Orthorhombic TlVTe3 from first principles

TlVTe3 was built from CsVSe3 (C2221) by replacing Se by Te, then replacing Cs by Tl.

We optimised the atoms and lattice with plane-wave PBEsol in our DFT code, keeping the symmetry. For comparison we relaxed it with the machine-learned potential MACE-MPA-0, r2SCAN (our DFT code) and TM (VASP).

Computing times, on virtual CPUs of a shared AMD EPYC server
Method | k-points | One run
PBEsol (our DFT code) | 5×5×5 | 86 s on 1 CPU
r2SCAN (our DFT code) | 5×5×5 | 74 s on 1 CPU
TM (VASP) | 5×5×5 | not given
HSE06 (our DFT code) | 5×5×5 | 90 s on 8 CPUs
MACE-MPA-0 | n/a | under 1 s on 1 CPU
PBEsol+DMFT (w2dynamics) | 6×6×6 | not given
One run is the wall time to compute the 10-atom cell from scratch, at fixed geometry with those k-points, plus any analysis of its bands, orbitals and charges, which differs between methods. DMFT's k-points and times are for primitive cells, which can have fewer atoms, and one run covers its bands and all the iterations of its loop.

A machine-learned potential finds that this structure, once disturbed, distorts and gains at least 18 meV per atom. TM is Tao and Mo's meta-GGA, which comes from an expansion of the density matrix.

{"space_group": "C2221 (No. 20)", "abc_angstrom": [7.322, 12.888, 5.902], "angles": [90, 90, 90], "sites": [["V", "4a", 0.4488, 0, 0], ["Te", "4b", 0, 0.332, 0.25], ["Te", "8c", 0.2395, 0.0808, 0.2919], ["Tl", "4b", 0, 0.1748, 0.75]]}

Property | PBEsol | MACE-MPA-0 | r2SCAN | TM
Formation energy (eV/atom) | −0.225 | −0.272 | −0.297 | −0.271
Volume per atom (Å³) | 27.85 | 31.28 | 30.38 | 28.44
Highest TO phonon at Γ (cm⁻¹) | 295 | 208 | 294 | n/a

It has no band gap in PBEsol. Dynamical mean-field theory (PBEsol+DMFT in w2dynamics; U = 4.9 eV and J = 0.64 eV on V d; a static U of 2 eV on Te p) describes the paramagnet at 600 K. Such results depend on U and J, and some true Mott insulators stay metals. The paramagnet is a semimetal, or has a gap too narrow to survive at this temperature. It has no large unscreened d moment.

At 0 K, PBEsol finds a vibration that is very soft or unstable.